Relaxed structures: ScPtNiGa

Films of ScPtNiGa were cut with (10-10) or (11-20) faces. Each has the bulk's composition, and bare surfaces. The in-plane lattice was held at the bulk's, and all atoms relaxed.

The (10-10) surface of ScPtNiGa (P63mc), 14.4 Å film, relaxed in r2SCAN:
32
Lattice="4.1763 0 0 0 8.3143 0 0 0 26.2194" pbc="T T F"
Pt 0 7.098 6.582
Ni 0 1.277 6.65
Sc 0 4.233 6.741
Ga 2.088 1.969 7.57
Ga 2.088 6.243 7.617
Pt 0 2.802 8.884
Ni 0 5.533 8.884
Sc 0 8.309 8.923
Ni 2.088 1.404 10.078
Sc 2.088 4.15 10.071
Pt 2.088 6.944 10.087
Ga 0 1.996 11.313
Ga 0 6.158 11.32
Sc 2.088 0.007 12.491
Pt 2.088 2.842 12.495
Ni 2.088 5.543 12.498
Ni 0 1.386 13.721
Sc 0 4.164 13.728
Pt 0 6.999 13.724
Ga 2.088 2 14.899
Ga 2.088 6.154 14.907
Pt 0 2.787 16.132
Ni 0 5.561 16.142
Sc 0 8.307 16.148
Ni 2.088 1.376 17.335
Sc 2.088 4.152 17.297
Pt 2.088 6.959 17.336
Ga 0 2.086 18.603
Ga 0 6.127 18.65
Sc 2.088 0.076 19.478
Pt 2.088 2.941 19.637
Ni 2.088 5.434 19.569

The (10-10) surface of ScPtNiGa (P63mc), 14.4 Å film, relaxed in PBEsol:
32
Lattice="4.163 0 0 0 8.2261 0 0 0 26.2194" pbc="T T F"
Pt 0 7.018 6.606
Ni 0 1.269 6.675
Sc 0 4.18 6.752
Ga 2.081 1.938 7.596
Ga 2.081 6.174 7.641
Pt 0 2.782 8.903
Ni 0 5.476 8.899
Sc 0 8.222 8.934
Ni 2.081 1.389 10.09
Sc 2.081 4.109 10.08
Pt 2.081 6.885 10.102
Ga 0 1.966 11.321
Ga 0 6.08 11.324
Sc 2.081 0.007 12.496
Pt 2.081 2.818 12.499
Ni 2.081 5.487 12.5
Ni 0 1.374 13.719
Sc 0 4.12 13.723
Pt 0 6.931 13.721
Ga 2.081 1.967 14.896
Ga 2.081 6.079 14.899
Pt 0 2.772 16.117
Ni 0 5.503 16.129
Sc 0 8.222 16.139
Ni 2.081 1.363 17.32
Sc 2.081 4.109 17.285
Pt 2.081 6.895 17.317
Ga 0 2.061 18.578
Ga 0 6.051 18.624
Sc 2.081 0.067 19.467
Ni 2.081 5.382 19.544
Pt 2.081 2.905 19.613

The (11-20) surface of ScPtNiGa (P63mc), 10.4 Å film, relaxed in r2SCAN:
40
Lattice="8.3143 0 0 0 7.2336 0 0 0 21.326" pbc="T T F"
Pt 2.876 1.248 6.539
Ga 1.997 3.637 6.494
Ga 6.154 3.596 6.494
Pt 7.033 5.986 6.539
Sc 0.024 1.175 6.604
Ni 5.475 1.248 6.617
Ni 1.318 5.985 6.617
Sc 4.181 6.058 6.604
Ga 2.009 0.014 8.564
Ni 1.376 2.419 8.585
Sc 4.163 2.401 8.59
Pt 7.007 2.413 8.58
Sc 0.005 4.832 8.59
Pt 2.85 4.821 8.58
Ni 5.533 4.814 8.585
Ga 6.167 7.22 8.564
Sc 0.015 1.191 10.663
Pt 2.829 1.192 10.663
Ni 5.56 1.209 10.663
Ga 2.014 3.614 10.663
Ga 6.172 3.619 10.663
Ni 1.403 6.024 10.663
Sc 4.173 6.043 10.663
Pt 6.986 6.042 10.663
Ni 1.376 2.419 12.741
Sc 4.163 2.401 12.736
Pt 7.007 2.413 12.746
Sc 0.005 4.832 12.736
Pt 2.85 4.821 12.746
Ni 5.533 4.814 12.741
Ga 2.009 0.014 12.762
Ga 6.167 7.22 12.762
Sc 0.024 1.175 14.722
Ni 5.475 1.248 14.709
Ni 1.318 5.985 14.709
Sc 4.181 6.058 14.722
Pt 2.876 1.248 14.787
Ga 1.997 3.637 14.832
Ga 6.154 3.596 14.832
Pt 7.033 5.986 14.787

The (11-20) surface of ScPtNiGa (P63mc), 10.4 Å film, relaxed in PBEsol:
40
Lattice="8.2261 0 0 0 7.2105 0 0 0 21.326" pbc="T T F"
Pt 2.839 1.245 6.548
Ga 1.963 3.631 6.498
Ga 6.076 3.579 6.498
Pt 6.952 5.966 6.548
Sc 0.019 1.162 6.613
Ni 5.428 1.224 6.628
Ni 1.315 5.986 6.628
Sc 4.132 6.048 6.613
Ga 1.987 0.016 8.581
Ni 1.366 2.414 8.591
Sc 4.12 2.393 8.587
Pt 6.94 2.404 8.586
Sc 0.007 4.818 8.587
Pt 2.827 4.806 8.586
Ni 5.479 4.797 8.591
Ga 6.1 7.195 8.581
Sc 0.016 1.187 10.663
Pt 2.811 1.196 10.663
Ni 5.505 1.206 10.663
Ga 1.978 3.604 10.663
Ga 6.091 3.606 10.663
Ni 1.392 6.004 10.663
Sc 4.129 6.023 10.663
Pt 6.924 6.014 10.663
Ga 1.987 0.016 12.745
Ni 1.366 2.414 12.735
Sc 4.12 2.393 12.739
Pt 6.94 2.404 12.74
Sc 0.007 4.818 12.739
Pt 2.827 4.806 12.74
Ni 5.479 4.797 12.735
Ga 6.1 7.195 12.745
Sc 0.019 1.162 14.713
Ni 5.428 1.224 14.698
Ni 1.315 5.986 14.698
Sc 4.132 6.048 14.713
Pt 2.839 1.245 14.778
Ga 1.963 3.631 14.828
Ga 6.076 3.579 14.828
Pt 6.952 5.966 14.778
